Relaxed structures: CrOCl

Biaxial strain was applied to a sheet of CrOCl in its plane. Positive strain is tensile. Only the atoms relaxed in the strained cells.

A sheet of CrOCl, spin-polarized, relaxed in RPBE+U (VASP):
6
Lattice="3.2828 0 0 0 3.978 0 0 0 18.0736" pbc="T T F"
Cl 0 1.989 6.438
Cr 1.641 1.989 8.169
O 1.641 0 8.624
O 0 1.989 9.45
Cr 0 0 9.905
Cl 1.641 0 11.636

A sheet of CrOCl, +0.8% biaxial strain in its plane, spin-polarized, relaxed in PBEsol (Quantum ESPRESSO):
6
Lattice="3.1872 0 0 0 3.8673 0 0 0 18.0736" pbc="T T F"
Cl 0 1.934 6.531
Cr 1.594 1.934 8.203
O 1.594 0 8.63
O 0 1.934 9.443
Cr 0 0 9.871
Cl 1.594 0 11.542

A sheet of CrOCl, +0.8% biaxial strain in its plane, spin-polarized, relaxed in RPBE+U (VASP):
6
Lattice="3.3094 0 0 0 4.0103 0 0 0 18.0736" pbc="T T F"
Cl 0 2.005 6.452
Cr 1.655 2.005 8.177
O 1.655 0 8.625
O 0 2.005 9.448
Cr 0 0 9.897
Cl 1.655 0 11.622

A sheet of CrOCl, +1.6% biaxial strain in its plane, spin-polarized, relaxed in PBEsol (Quantum ESPRESSO):
6
Lattice="3.2125 0 0 0 3.898 0 0 0 18.0736" pbc="T T F"
Cl 0 1.949 6.547
Cr 1.606 1.949 8.212
O 1.606 0 8.632
O 0 1.949 9.442
Cr 0 0 9.862
Cl 1.606 0 11.526

A sheet of CrOCl, +1.6% biaxial strain in its plane, spin-polarized, relaxed in RPBE+U (VASP):
6
Lattice="3.3356 0 0 0 4.0422 0 0 0 18.0736" pbc="T T F"
Cl 0 2.021 6.465
Cr 1.668 2.021 8.184
O 1.668 0 8.627
O 0 2.021 9.446
Cr 0 0 9.889
Cl 1.668 0 11.608

A sheet of CrOCl, +2.4% biaxial strain in its plane, spin-polarized, relaxed in PBEsol (Quantum ESPRESSO):
6
Lattice="3.2378 0 0 0 3.9287 0 0 0 18.0736" pbc="T T F"
Cl 0 1.964 6.563
Cr 1.619 1.964 8.22
O 1.619 0 8.633
O 0 1.964 9.44
Cr 0 0 9.853
Cl 1.619 0 11.511

A sheet of CrOCl, +2.4% biaxial strain in its plane, spin-polarized, relaxed in RPBE+U (VASP):
6
Lattice="3.3619 0 0 0 4.074 0 0 0 18.0736" pbc="T T F"
Cl 0 2.037 6.479
Cr 1.681 2.037 8.192
O 1.681 0 8.629
O 0 2.037 9.445
Cr 0 0 9.881
Cl 1.681 0 11.594
